CdMnSe2 (R3m)

This crystal was derived from CdMnTe2 (R3m) by replacing Te by Se.

How was it computed?
PBE: plane-wave DFT (VASP), gave the structure
PBE0: hybrid DFT (VASP), at the PBE geometry
PET-OMat-S: machine-learned potential, relaxed for itself
rSCAN: meta-GGA DFT (GPAW), at the PBE geometry

Computing times, on virtual CPUs of a shared server
Method | k-points | One run
PBE (VASP) | 8×8×8 | not given
rSCAN (GPAW) | 8×8×8 | 6.5 min on 8 CPUs
PBE0 (VASP) | 4×4×4 | not given
PET-OMat-S | n/a | under 1 s on 1 CPU
One run is the wall time to compute the 4-atom cell from scratch, at fixed geometry with those k-points, plus any analysis of its bands, orbitals and charges, which differs between methods.

The formation energy's elemental references include antiferromagnetic fcc Mn. Bulk CdMnSe2 was computed with parallel spins. At its relaxed geometry under PBE, the lower of two antiparallel starts ends about 90 meV per magnetic atom lower, so the moment, gap and stability given are not the ground state's.

What does the calculation predict?
Property | Method and value
Band gap (eV) | PBE gives 0.14, PBE0 gives 2.05, rSCAN gives 0.60
Formation energy (eV/atom) | PBE gives −0.504, PET-OMat-S gives −0.510
Spin moment per atom (μB) | PBE gives 1.25, PBE0 gives 1.25, rSCAN gives 1.25
Volume per atom (Å³) | PBE gives 27.74, PET-OMat-S gives 27.75
Bulk modulus (GPa) | PET-OMat-S gives 46
Shear modulus (GPa) | PET-OMat-S gives 13
Debye temperature from elasticity (K) | PET-OMat-S gives 180

The PBE gap is so narrow that the bands may be crossed or inverted.

What is known of its stability?
At 0 K, PBE finds no imaginary vibration at the zone centre.

Where are the atoms?
{"space_group": "R3m (No. 160, hexagonal axes)", "abc_angstrom": [4.294, 4.294, 20.847], "angles": [90, 90, 120], "sites": [["Mn", "3a", 0, 0, 0.4987], ["Cd", "3a", 0, 0, 0.0012], ["Se", "3a", 0, 0, 0.1298], ["Se", "3a", 0, 0, 0.6202]]}

Mn has 4 Se at 2.53 to 2.59 Å; Cd has 4 Se at 2.67 to 2.68 Å.